Relaxed structures: Zr2Nb2CN

The amount of Hf in Zr2Nb2CN was varied, by putting it in place of one Zr atom (next to 1 N) in cells of 54, 24 and 12 atoms. In each cell the atoms and the lattice relaxed.

Zr2Nb2CN (P4mm), relaxed in LDA (VASP):
{"group": "P4mm", "cell": {"a": 3.102, "c": 9.039}, "sites": [["C", "1a", 0, 0, 0.128], ["N", "1b", 0.5, 0.5, 0.8724], ["Nb", "1a", 0, 0, 0.8868], ["Nb", "1b", 0.5, 0.5, 0.1091], ["Zr", "1a", 0, 0, 0.379], ["Zr", "1b", 0.5, 0.5, 0.6247]]}

Zr2Nb2CN (P4mm), relaxed in HSE12+SOC (our DFT code):
{"group": "P4mm", "cell": {"a": 3.141, "c": 9.07}, "sites": [["C", "1a", 0, 0, 0.1284], ["N", "1b", 0.5, 0.5, 0.8717], ["Nb", "1a", 0, 0, 0.8891], ["Nb", "1b", 0.5, 0.5, 0.1073], ["Zr", "1a", 0, 0, 0.38], ["Zr", "1b", 0.5, 0.5, 0.6234]]}

Zr2Nb2CN (P4mm), relaxed in rev-vdW-DF2 (CP2K):
{"group": "P4mm", "cell": {"a": 3.154, "c": 9.19}, "sites": [["C", "1a", 0, 0, 0.1277], ["N", "1b", 0.5, 0.5, 0.8724], ["Nb", "1a", 0, 0, 0.8874], ["Nb", "1b", 0.5, 0.5, 0.1091], ["Zr", "1a", 0, 0, 0.3779], ["Zr", "1b", 0.5, 0.5, 0.6255]]}

Hf substituting for Zr (next to 1 N) in Zr2Nb2CN (P4mm), 5.56% Hf, relaxed in r2SCAN (our DFT code):
{"group": "P4mm", "cell": {"a": 9.455, "c": 9.147}, "sites": [["C", "1a", 0, 0, 0.872], ["C", "4d", 0.3334, 0.3334, 0.8714], ["C", "4e", 0, 0.3334, 0.8714], ["Hf", "1b", 0.5, 0.5, 0.3755], ["N", "1b", 0.5, 0.5, 0.1306], ["N", "4d", 0.1667, 0.1667, 0.1281], ["N", "4f", 0.1665, 0.5, 0.1282], ["Nb", "1a", 0, 0, 0.1119], ["Nb", "1b", 0.5, 0.5, 0.8931], ["Nb", "4d", 0.1668, 0.1668, 0.8916], ["Nb", "4d", 0.3333, 0.3333, 0.1124], ["Nb", "4e", 0, 0.3332, 0.1118], ["Nb", "4f", 0.1668, 0.5, 0.8918], ["Zr", "1a", 0, 0, 0.6208], ["Zr", "4d", 0.1665, 0.1665, 0.3765], ["Zr", "4d", 0.3343, 0.3343, 0.6193], ["Zr", "4e", 0, 0.3336, 0.6201], ["Zr", "4f", 0.1674, 0.5, 0.3763]]}

Hf substituting for Zr (next to 1 N) in Zr2Nb2CN (P4mm), 5.56% Hf, relaxed in PBEsol (our DFT code):
{"group": "P4mm", "cell": {"a": 9.363, "c": 9.084}, "sites": [["C", "1a", 0, 0, 0.8723], ["C", "4d", 0.3334, 0.3334, 0.8718], ["C", "4e", 0, 0.3333, 0.8718], ["Hf", "1b", 0.5, 0.5, 0.3744], ["N", "1b", 0.5, 0.5, 0.1296], ["N", "4d", 0.1667, 0.1667, 0.1278], ["N", "4f", 0.1665, 0.5, 0.1278], ["Nb", "1a", 0, 0, 0.1129], ["Nb", "1b", 0.5, 0.5, 0.8923], ["Nb", "4d", 0.1668, 0.1668, 0.891], ["Nb", "4d", 0.3333, 0.3333, 0.1132], ["Nb", "4e", 0, 0.3333, 0.1128], ["Nb", "4f", 0.1667, 0.5, 0.8911], ["Zr", "1a", 0, 0, 0.6216], ["Zr", "4d", 0.1665, 0.1665, 0.3753], ["Zr", "4d", 0.3342, 0.3342, 0.6203], ["Zr", "4e", 0, 0.3335, 0.621], ["Zr", "4f", 0.1674, 0.5, 0.3753]]}

Hf substituting for Zr (next to 1 N) in Zr2Nb2CN (P4mm), 5.56% Hf, relaxed in r2SCAN+SOC (our DFT code):
{"group": "P4mm", "cell": {"a": 9.454, "c": 9.143}, "sites": [["C", "1a", 0, 0, 0.8722], ["C", "4d", 0.3334, 0.3334, 0.8716], ["C", "4e", 0, 0.3333, 0.8715], ["Hf", "1b", 0.5, 0.5, 0.3756], ["N", "1b", 0.5, 0.5, 0.1308], ["N", "4d", 0.1667, 0.1667, 0.1281], ["N", "4f", 0.1664, 0.5, 0.1281], ["Nb", "1a", 0, 0, 0.1122], ["Nb", "1b", 0.5, 0.5, 0.8931], ["Nb", "4d", 0.1669, 0.1669, 0.8915], ["Nb", "4d", 0.3333, 0.3333, 0.1126], ["Nb", "4e", 0, 0.3332, 0.112], ["Nb", "4f", 0.1668, 0.5, 0.8917], ["Zr", "1a", 0, 0, 0.6205], ["Zr", "4d", 0.1664, 0.1664, 0.3766], ["Zr", "4d", 0.3343, 0.3343, 0.619], ["Zr", "4e", 0, 0.3336, 0.6197], ["Zr", "4f", 0.1674, 0.5, 0.3764]]}

Hf substituting for Zr (next to 1 N) in Zr2Nb2CN (P4mm), 5.56% Hf, relaxed in HSE06 (our DFT code):
{"group": "P4mm", "cell": {"a": 9.419, "c": 9.085}, "sites": [["C", "1a", 0, 0, 0.8711], ["C", "4d", 0.3334, 0.3334, 0.8708], ["C", "4e", 0, 0.3333, 0.8708], ["Hf", "1b", 0.5, 0.5, 0.3766], ["N", "1b", 0.5, 0.5, 0.1308], ["N", "4d", 0.1667, 0.1667, 0.1288], ["N", "4f", 0.1666, 0.5, 0.129], ["Nb", "1a", 0, 0, 0.1109], ["Nb", "1b", 0.5, 0.5, 0.8936], ["Nb", "4d", 0.1668, 0.1668, 0.8924], ["Nb", "4d", 0.3333, 0.3333, 0.1113], ["Nb", "4e", 0, 0.3334, 0.1109], ["Nb", "4f", 0.1668, 0.5, 0.8925], ["Zr", "1a", 0, 0, 0.6203], ["Zr", "4d", 0.1665, 0.1665, 0.3767], ["Zr", "4d", 0.334, 0.334, 0.6195], ["Zr", "4e", 0, 0.3335, 0.6199], ["Zr", "4f", 0.1672, 0.5, 0.3767]]}

Hf substituting for Zr (next to 1 N) in Zr2Nb2CN (P4mm), 12.5% Hf, relaxed in r2SCAN (our DFT code):
{"group": "I4mm", "cell": {"a": 6.31, "c": 18.237}, "sites": [["C", "8c", 0.25, 0.25, 0.8142], ["Hf", "2a", 0, 0, 0.562], ["N", "2a", 0, 0, 0.1862], ["N", "2a", 0, 0, 0.6845], ["N", "4b", 0, 0.5, 0.1861], ["Nb", "2a", 0, 0, 0.3042], ["Nb", "2a", 0, 0, 0.8034], ["Nb", "4b", 0, 0.5, 0.3041], ["Nb", "8c", 0.2494, 0.2494, 0.6937], ["Zr", "2a", 0, 0, 0.0624], ["Zr", "4b", 0, 0.5, 0.0621], ["Zr", "8c", 0.2491, 0.2491, 0.4403]]}

Hf substituting for Zr (next to 1 N) in Zr2Nb2CN (P4mm), 12.5% Hf, relaxed in PBEsol (our DFT code):
{"group": "I4mm", "cell": {"a": 6.248, "c": 18.119}, "sites": [["C", "8c", 0.2499, 0.2499, 0.8141], ["Hf", "2a", 0, 0, 0.5625], ["N", "2a", 0, 0, 0.1862], ["N", "2a", 0, 0, 0.685], ["N", "4b", 0, 0.5, 0.1863], ["Nb", "2a", 0, 0, 0.3045], ["Nb", "2a", 0, 0, 0.8038], ["Nb", "4b", 0, 0.5, 0.3044], ["Nb", "8c", 0.2498, 0.2498, 0.6934], ["Zr", "2a", 0, 0, 0.0627], ["Zr", "4b", 0, 0.5, 0.0625], ["Zr", "8c", 0.2491, 0.2491, 0.4398]]}

Hf substituting for Zr (next to 1 N) in Zr2Nb2CN (P4mm), 12.5% Hf, relaxed in r2SCAN+SOC (our DFT code):
{"group": "I4mm", "cell": {"a": 6.309, "c": 18.227}, "sites": [["C", "8c", 0.25, 0.25, 0.8142], ["Hf", "2a", 0, 0, 0.5618], ["N", "2a", 0, 0, 0.1862], ["N", "2a", 0, 0, 0.6844], ["N", "4b", 0, 0.5, 0.1861], ["Nb", "2a", 0, 0, 0.3042], ["Nb", "2a", 0, 0, 0.8035], ["Nb", "4b", 0, 0.5, 0.3041], ["Nb", "8c", 0.2492, 0.2492, 0.6936], ["Zr", "2a", 0, 0, 0.0623], ["Zr", "4b", 0, 0.5, 0.0619], ["Zr", "8c", 0.249, 0.249, 0.4405]]}

Hf substituting for Zr (next to 1 N) in Zr2Nb2CN (P4mm), 12.5% Hf, relaxed in HSE06 (our DFT code):
{"group": "I4mm", "cell": {"a": 6.284, "c": 18.136}, "sites": [["C", "8c", 0.2499, 0.2499, 0.3144], ["Hf", "2a", 0, 0, 0.5612], ["N", "2a", 0, 0, 0.1862], ["N", "2a", 0, 0, 0.6845], ["N", "4b", 0, 0.5, 0.1859], ["Nb", "2a", 0, 0, 0.3037], ["Nb", "2a", 0, 0, 0.8033], ["Nb", "4b", 0, 0.5, 0.3037], ["Nb", "8c", 0.2485, 0.2485, 0.6942], ["Zr", "2a", 0, 0, 0.0627], ["Zr", "4b", 0, 0.5, 0.0619], ["Zr", "8c", 0.2496, 0.2496, 0.4403]]}

Hf substituting for Zr (next to 1 N) in Zr2Nb2CN (P4mm), 25% Hf, relaxed in r2SCAN (our DFT code):
12
Lattice="-3.1494 3.1494 0 -3.1494 -3.1494 0 0 -3.1494 9.1214" pbc="T T T"
Nb -4.724 -1.575 0.979
Nb -1.575 -1.575 0.989
C -3.149 -3.149 1.174
C -3.149 0 1.174
Zr -3.149 -3.149 3.485
Zr -3.149 0 3.485
Zr -4.724 -1.575 5.69
Hf -1.575 -1.575 5.692
N -1.575 -1.575 7.928
N -4.724 -1.575 7.95
Nb -3.149 -3.149 8.091
Nb -3.149 0 8.091

Hf substituting for Zr (next to 1 N) in Zr2Nb2CN (P4mm), 25% Hf, relaxed in PBEsol (our DFT code):
12
Lattice="-3.1199 3.1199 0 -3.1199 -3.1199 0 0 -3.1199 9.0608" pbc="T T T"
Nb -4.68 -1.56 0.979
Nb -1.56 -1.56 0.988
C -3.12 -3.12 1.165
C -3.12 0 1.165
Zr -3.12 -3.12 3.453
Zr -3.12 0 3.453
Zr -4.68 -1.56 5.656
Hf -1.56 -1.56 5.659
N -4.68 -1.56 7.899
N -1.56 -1.56 7.883
Nb -3.12 -3.12 8.033
Nb -3.12 0 8.033

Hf substituting for Zr (next to 1 N) in Zr2Nb2CN (P4mm), 25% Hf, relaxed in LDA (VASP):
12
Lattice="-3.101 3.101 0 -3.101 -3.101 0 0 -3.101 9.0028" pbc="T T T"
Nb -4.652 -1.551 0.974
Nb -1.551 -1.55 0.984
C -3.101 -3.101 1.158
C -3.101 0 1.158
Zr -3.101 -3.101 3.435
Zr -3.101 0 3.435
Zr -4.652 -1.551 5.618
Hf -1.551 -1.551 5.625
N -1.551 -1.55 7.83
N -4.652 -1.55 7.85
Nb -3.101 -3.101 7.975
Nb -3.101 0 7.975

Hf substituting for Zr (next to 1 N) in Zr2Nb2CN (P4mm), 25% Hf, relaxed in r2SCAN+SOC (our DFT code):
12
Lattice="-3.1508 3.1508 0 -3.1508 -3.1508 0 0 -3.1508 9.1066" pbc="T T T"
Nb -4.726 -1.575 0.977
Nb -1.575 -1.575 0.987
C -3.151 -3.151 1.174
C -3.151 0 1.174
Zr -3.151 -3.151 3.483
Zr -3.151 0 3.483
Zr -4.726 -1.575 5.678
Hf -1.575 -1.575 5.681
N -4.726 -1.575 7.938
N -1.575 -1.575 7.915
Nb -3.151 -3.151 8.076
Nb -3.151 0 8.076

Hf substituting for Zr (next to 1 N) in Zr2Nb2CN (P4mm), 25% Hf, relaxed in HSE06 (our DFT code):
12
Lattice="-3.1372 3.1372 0 -3.1372 -3.1372 0 0 -3.1372 9.0763" pbc="T T T"
Nb -4.706 -1.569 0.971
Nb -1.569 -1.569 0.978
C -3.137 -3.137 1.171
C -3.137 0 1.171
Zr -3.137 -3.137 3.462
Zr -3.137 0 3.462
Zr -4.706 -1.569 5.658
Hf -1.569 -1.569 5.658
N -4.706 -1.569 7.907
N -1.569 -1.569 7.892
Nb -3.137 -3.137 8.063
Nb -3.137 0 8.063

Hf substituting for Zr (next to 1 N) in Zr2Nb2CN (P4mm), 25% Hf, relaxed in HSE12+SOC (our DFT code):
12
Lattice="-3.1356 3.1356 0 -3.1356 -3.1356 0 0 -3.1356 9.0646" pbc="T T T"
Nb -4.703 -1.568 0.968
Nb -1.568 -1.568 0.974
C -3.136 -3.136 1.172
C -3.136 0 1.172
Zr -3.136 -3.136 3.46
Zr -3.136 0 3.46
Zr -4.703 -1.568 5.65
Hf -1.568 -1.568 5.65
N -4.703 -1.568 7.894
N -1.568 -1.568 7.879
Nb -3.136 -3.136 8.054
Nb -3.136 0 8.054

Hf substituting for Zr (next to 1 N) in Zr2Nb2CN (P4mm), 25% Hf, relaxed in rev-vdW-DF2 (CP2K):
12
Lattice="-3.1554 3.1554 0 -3.1554 -3.1554 0 0 -3.1554 9.1307" pbc="T T T"
Nb -4.733 -1.578 0.985
Nb -1.578 -1.578 0.998
C -3.155 -3.155 1.174
C -3.155 0 1.174
Zr -3.155 -3.155 3.478
Zr -3.155 0 3.478
Zr -4.733 -1.578 5.704
Hf -1.578 -1.578 5.719
N -1.578 -1.578 7.933
N -4.733 -1.578 7.961
Nb -3.155 -3.155 8.09
Nb -3.155 0 8.09
